Relaxed structures: ZrN

Films of ZrN with (110) faces were cut to different thicknesses. Each has the bulk's composition, and bare surfaces. The in-plane lattice was held at the bulk's, and all atoms relaxed.

The (110) surface of ZrN (Fm-3m), 14.5 Å film, relaxed in PBEsol:
18
Lattice="3.2189 0 0 0 4.5522 0 0 0 25.8761" pbc="T T F"
Zr 1.609 0 6.649
N 1.609 2.276 6.591
Zr 0 2.276 8.033
N 0 0 8.068
Zr 1.609 0 9.704
N 1.609 2.276 9.739
N 0 0 11.325
Zr 0 2.276 11.355
Zr 1.609 0 12.938
N 1.609 2.276 12.938
Zr 0 2.276 14.521
N 0 0 14.551
N 1.609 2.276 16.137
Zr 1.609 0 16.172
N 0 0 17.808
Zr 0 2.276 17.843
Zr 1.609 0 19.227
N 1.609 2.276 19.285

The (110) surface of ZrN (Fm-3m), 19.3 Å film, relaxed in PBEsol:
24
Lattice="3.2189 0 0 0 4.5522 0 0 0 30.7046" pbc="T T F"
Zr 1.609 0 6.645
N 1.609 2.276 6.594
Zr 0 2.276 8.038
N 0 0 8.067
Zr 1.609 0 9.704
N 1.609 2.276 9.737
N 0 0 11.328
Zr 0 2.276 11.355
Zr 1.609 0 12.944
N 1.609 2.276 12.93
N 0 0 14.549
Zr 0 2.276 14.529
Zr 1.609 0 16.175
N 1.609 2.276 16.156
N 0 0 17.774
Zr 0 2.276 17.761
Zr 1.609 0 19.35
N 1.609 2.276 19.376
N 0 0 20.968
Zr 0 2.276 21.001
N 1.609 2.276 22.637
Zr 1.609 0 22.667
N 0 0 24.11
Zr 0 2.276 24.059
